Relaxed structures: CdIn11Al12N24

A second Cd atom was put on In sites at different distances from the first, in Cd-doped InAlN2. All runs used one cell of 48 atoms, in which the atoms and the lattice relaxed.

CdIn11Al12N24 (Amm2), spin-polarized, relaxed in r2SCAN:
{"group": "Amm2", "cell": {"a": 10.186, "b": 13.081, "c": 9.21}, "sites": [["Al", "4c", 0.3518, 0, 0.5018], ["Al", "4c", 0.3524, 0, 0.0034], ["Al", "4e", 0.5, 0.1248, 0.255], ["Al", "4e", 0.5, 0.1251, 0.7543], ["Al", "8f", 0.3517, 0.2497, 0.0021], ["Cd", "2a", 0, 0, 0.0095], ["In", "2a", 0, 0, 0.506], ["In", "4d", 0, 0.2475, 0.0053], ["In", "8f", 0.1861, 0.1244, 0.2527], ["In", "8f", 0.187, 0.1249, 0.7523], ["N", "2b", 0.5, 0, 0.1357], ["N", "2b", 0.5, 0, 0.635], ["N", "4c", 0.1918, 0, 0.6041], ["N", "4c", 0.197, 0, 0.1078], ["N", "4d", 0, 0.1258, 0.3595], ["N", "4d", 0, 0.1275, 0.8505], ["N", "4e", 0.5, 0.2497, 0.1352], ["N", "8f", 0.1915, 0.2494, 0.1044], ["N", "8f", 0.3582, 0.1254, 0.3898], ["N", "8f", 0.3583, 0.1249, 0.8887]]}

CdIn11Al12N24 (Amm2), spin-polarized, relaxed in PBEsol:
{"group": "Amm2", "cell": {"a": 10.154, "b": 13.079, "c": 9.223}, "sites": [["Al", "4c", 0.3514, 0, 0.5016], ["Al", "4c", 0.3519, 0, 0.0029], ["Al", "4e", 0.5, 0.1248, 0.2543], ["Al", "4e", 0.5, 0.1251, 0.7537], ["Al", "8f", 0.3513, 0.2497, 0.0019], ["Cd", "2a", 0, 0, 0.0088], ["In", "2a", 0, 0, 0.5058], ["In", "4d", 0, 0.2476, 0.005], ["In", "8f", 0.1855, 0.1244, 0.2525], ["In", "8f", 0.1863, 0.1249, 0.7524], ["N", "2b", 0.5, 0, 0.1355], ["N", "2b", 0.5, 0, 0.6348], ["N", "4c", 0.1911, 0, 0.6049], ["N", "4c", 0.1957, 0, 0.1079], ["N", "4d", 0, 0.1256, 0.36], ["N", "4d", 0, 0.1272, 0.8522], ["N", "4e", 0.5, 0.2497, 0.1351], ["N", "8f", 0.1908, 0.2495, 0.1051], ["N", "8f", 0.3576, 0.1253, 0.3896], ["N", "8f", 0.3577, 0.1249, 0.8885]]}

CdIn11Al12N24 (Amm2), spin-polarized, relaxed in r2SCAN+D3(BJ):
{"group": "Amm2", "cell": {"a": 10.164, "b": 13.035, "c": 9.172}, "sites": [["Al", "4c", 0.352, 0, 0.5017], ["Al", "4c", 0.3525, 0, 0.0033], ["Al", "4e", 0.5, 0.1248, 0.2548], ["Al", "4e", 0.5, 0.1251, 0.754], ["Al", "8f", 0.3518, 0.2497, 0.0021], ["Cd", "2a", 0, 0, 0.0099], ["In", "2a", 0, 0, 0.5065], ["In", "4d", 0, 0.2474, 0.0059], ["In", "8f", 0.1861, 0.1244, 0.2531], ["In", "8f", 0.1872, 0.1249, 0.7525], ["N", "2b", 0.5, 0, 0.1357], ["N", "2b", 0.5, 0, 0.6349], ["N", "4c", 0.192, 0, 0.6038], ["N", "4c", 0.1969, 0, 0.1076], ["N", "4d", 0, 0.1259, 0.3594], ["N", "4d", 0, 0.1274, 0.8501], ["N", "4e", 0.5, 0.2497, 0.1352], ["N", "8f", 0.1916, 0.2494, 0.1042], ["N", "8f", 0.3583, 0.1254, 0.3898], ["N", "8f", 0.3585, 0.1249, 0.8887]]}

CdIn5Al6N12 (Amm2), close pair, relaxed in r2SCAN:
{"group": "Amm2", "cell": {"a": 10.227, "b": 13.04, "c": 9.205}, "sites": [["Al", "2b", 0.5, 0, 0.1213], ["Al", "2b", 0.5, 0, 0.6202], ["Al", "4e", 0.5, 0.2497, 0.6207], ["Al", "8f", 0.3522, 0.1253, 0.3733], ["Al", "8f", 0.353, 0.1248, 0.872], ["Cd", "4d", 0, 0.1223, 0.8654], ["In", "4c", 0.1856, 0, 0.6222], ["In", "4c", 0.1879, 0, 0.1223], ["In", "4d", 0, 0.1271, 0.3674], ["In", "8f", 0.1866, 0.2495, 0.622], ["N", "2a", 0, 0, 0.0304], ["N", "2a", 0, 0, 0.5142], ["N", "4c", 0.3585, 0, 0.4851], ["N", "4c", 0.3588, 0, 0.9869], ["N", "4d", 0, 0.2482, 0.5217], ["N", "4e", 0.5, 0.1248, 0.7396], ["N", "4e", 0.5, 0.1252, 0.2403], ["N", "8f", 0.1922, 0.1256, 0.2712], ["N", "8f", 0.1973, 0.1246, 0.7681], ["N", "8f", 0.3587, 0.2497, 0.9861]]}

CdIn5Al6N12 (Amm2), close pair, relaxed in PBEsol:
{"group": "Amm2", "cell": {"a": 10.188, "b": 13.034, "c": 9.224}, "sites": [["Al", "2b", 0.5, 0, 0.1217], ["Al", "2b", 0.5, 0, 0.6208], ["Al", "4e", 0.5, 0.2498, 0.6213], ["Al", "8f", 0.3518, 0.1252, 0.3735], ["Al", "8f", 0.3524, 0.1249, 0.8723], ["Cd", "4d", 0, 0.1223, 0.8659], ["In", "4c", 0.185, 0, 0.6226], ["In", "4c", 0.1872, 0, 0.1223], ["In", "4d", 0, 0.1272, 0.3678], ["In", "8f", 0.186, 0.2494, 0.6222], ["N", "2a", 0, 0, 0.0281], ["N", "2a", 0, 0, 0.5137], ["N", "4c", 0.358, 0, 0.4854], ["N", "4c", 0.3582, 0, 0.987], ["N", "4d", 0, 0.2487, 0.5204], ["N", "4e", 0.5, 0.1248, 0.7398], ["N", "4e", 0.5, 0.1252, 0.2403], ["N", "8f", 0.1914, 0.1256, 0.2704], ["N", "8f", 0.1958, 0.1246, 0.7679], ["N", "8f", 0.3581, 0.2497, 0.9862]]}

CdIn5Al6N12 (Amm2), close pair, relaxed in r2SCAN+D3(BJ):
{"group": "Amm2", "cell": {"a": 10.205, "b": 12.993, "c": 9.166}, "sites": [["Al", "2b", 0.5, 0, 0.1295], ["Al", "2b", 0.5, 0, 0.6285], ["Al", "4e", 0.5, 0.2498, 0.129], ["Al", "8f", 0.3523, 0.1253, 0.3766], ["Al", "8f", 0.3531, 0.1248, 0.8779], ["Cd", "4d", 0, 0.1221, 0.8851], ["In", "4c", 0.1857, 0, 0.1282], ["In", "4c", 0.1881, 0, 0.6279], ["In", "4d", 0, 0.1272, 0.3832], ["In", "8f", 0.1867, 0.2494, 0.1284], ["N", "2a", 0, 0, 0.2358], ["N", "2a", 0, 0, 0.7191], ["N", "4c", 0.3587, 0, 0.2648], ["N", "4c", 0.359, 0, 0.7631], ["N", "4d", 0, 0.2483, 0.2282], ["N", "4e", 0.5, 0.1248, 0.0104], ["N", "4e", 0.5, 0.1252, 0.5097], ["N", "8f", 0.1923, 0.1256, 0.4786], ["N", "8f", 0.1973, 0.1246, 0.9816], ["N", "8f", 0.3588, 0.2497, 0.7639]]}

CdIn5Al6N12 (Pmm2), far pair, relaxed in r2SCAN:
{"group": "Pmm2", "cell": {"a": 6.516, "b": 10.226, "c": 4.605}, "sites": [["Al", "2f", 0.2498, 0.5, 0.4918], ["Al", "2g", 0, 0.3531, 0.9949], ["Al", "2h", 0.5, 0.3521, 0.9964], ["Cd", "1a", 0, 0, 0.9775], ["In", "1c", 0.5, 0, 0.9845], ["In", "4i", 0.2488, 0.1866, 0.494], ["N", "1b", 0, 0.5, 0.7298], ["N", "1d", 0.5, 0.5, 0.7306], ["N", "2e", 0.2575, 0, 0.2939], ["N", "2g", 0, 0.1976, 0.7867], ["N", "2h", 0.5, 0.1922, 0.7922], ["N", "4i", 0.2505, 0.3587, 0.2224]]}

CdIn5Al6N12 (Pmm2), far pair, relaxed in PBEsol:
{"group": "Pmm2", "cell": {"a": 6.513, "b": 10.188, "c": 4.614}, "sites": [["Al", "2f", 0.2498, 0.5, 0.4929], ["Al", "2g", 0, 0.3526, 0.9955], ["Al", "2h", 0.5, 0.3518, 0.9969], ["Cd", "1a", 0, 0, 0.9786], ["In", "1c", 0.5, 0, 0.985], ["In", "4i", 0.2487, 0.1859, 0.4943], ["N", "1b", 0, 0.5, 0.7301], ["N", "1d", 0.5, 0.5, 0.7308], ["N", "2e", 0.2565, 0, 0.291], ["N", "2g", 0, 0.1962, 0.7864], ["N", "2h", 0.5, 0.1915, 0.7908], ["N", "4i", 0.2504, 0.3581, 0.2228]]}

CdIn5Al6N12 (Pmm2), far pair, relaxed in r2SCAN+D3(BJ):
{"group": "Pmm2", "cell": {"a": 6.493, "b": 10.204, "c": 4.586}, "sites": [["Al", "2f", 0.2499, 0.5, 0.4923], ["Al", "2g", 0, 0.3533, 0.9951], ["Al", "2h", 0.5, 0.3523, 0.9965], ["Cd", "1a", 0, 0, 0.9764], ["In", "1c", 0.5, 0, 0.9833], ["In", "4i", 0.2488, 0.1867, 0.4934], ["N", "1b", 0, 0.5, 0.7299], ["N", "1d", 0.5, 0.5, 0.7306], ["N", "2e", 0.2574, 0, 0.2941], ["N", "2g", 0, 0.1976, 0.7874], ["N", "2h", 0.5, 0.1923, 0.7926], ["N", "4i", 0.2505, 0.3589, 0.2225]]}
